Relaxed structures: HfTiO4

One point defect at a time was put into HfTiO4: O vacancy (site 4 of 4); Hf-on-Ti antisite; Ti-on-Hf antisite. The perfect cell has 24 atoms. Its lattice was held, and the atoms relaxed.

A neutral O vacancy (site 4 of 4) in HfTiO4 (P21), 24-atom cell, relaxed in PBEsol (Quantum ESPRESSO):
23
Lattice="-4.0977 0 -5.0449 4.9453 5.0334 0.0029 4.9453 -5.0334 0.0029" pbc="T T T"
Ti -0.524 -2.224 -4.857
Ti -0.554 2.741 -4.894
O 1.067 -3.386 -4.622
O 1.044 1.641 -4.604
O 2.983 -1.203 -3.886
O 2.835 3.844 -3.936
O -1.59 1.222 -3.739
O 3.347 1.238 -3.718
O 0.102 -1.734 -3.018
Hf 1.857 2.311 -2.767
Hf 1.863 -2.709 -2.739
Hf -1.029 -0.203 -2.298
Hf 3.949 -0.185 -2.276
O 5.728 0.727 -2.047
O 0.709 0.818 -2.002
O 2.435 -1.277 -1.315
O 7.324 -1.282 -1.334
O 2.94 -3.691 -1.097
O 2.952 1.298 -1.149
O 4.749 -0.902 -0.433
O 4.693 4.157 -0.367
Ti 1.349 0.274 -0.192
Ti 6.371 0.293 -0.175

A neutral Hf-on-Ti antisite in HfTiO4 (P21), 24-atom cell, relaxed in PBEsol (Quantum ESPRESSO):
24
Lattice="-4.0977 0 -5.0449 4.9453 5.0334 0.0029 4.9453 -5.0334 0.0029" pbc="T T T"
Ti -0.539 -2.242 -4.855
Hf -0.59 2.749 -4.84
O 1.1 -3.344 -4.666
O 1.153 1.641 -4.649
O 2.795 -1.155 -3.892
O 2.846 3.861 -3.949
O -1.624 1.235 -3.722
O 3.406 1.218 -3.744
O 0.025 -1.814 -2.971
O 5.051 -1.78 -2.936
Hf 1.892 2.318 -2.755
Hf 1.81 -2.715 -2.711
Hf -0.999 -0.176 -2.327
Hf 3.947 -0.212 -2.283
O 0.786 0.733 -2.087
O 5.718 0.731 -2.016
O 2.438 -1.304 -1.302
O 7.372 -1.262 -1.331
O 2.934 1.289 -1.154
O 2.957 -3.697 -1.111
O 4.698 -0.847 -0.351
O 4.745 4.245 -0.415
Ti 1.341 0.258 -0.225
Ti 6.362 0.271 -0.182

A neutral Ti-on-Hf antisite in HfTiO4 (P21), 24-atom cell, relaxed in PBEsol (Quantum ESPRESSO):
24
Lattice="-4.0977 0 -5.0449 4.9453 5.0334 0.0029 4.9453 -5.0334 0.0029" pbc="T T T"
Ti -0.519 -2.239 -4.872
Ti -0.574 2.809 -4.845
O 1.07 -3.412 -4.574
O 1.053 1.581 -4.602
O -2.034 -1.167 -3.97
O 2.847 -1.172 -3.969
O 3.363 1.25 -3.705
O -1.666 1.298 -3.652
O 5.068 -1.721 -3.059
O 0.187 -1.75 -3.032
Ti 1.784 -2.774 -2.707
Hf 1.856 2.315 -2.738
Hf -0.985 -0.193 -2.315
Hf 3.914 -0.234 -2.322
O 0.748 0.798 -1.973
O 5.708 0.836 -2.032
O 2.428 -1.38 -1.402
O 7.396 -1.282 -1.343
O 2.936 -3.724 -1.086
O 2.934 1.309 -1.063
O 4.724 -0.914 -0.461
O 4.723 4.132 -0.415
Ti 1.364 0.303 -0.16
Ti 6.355 0.3 -0.181
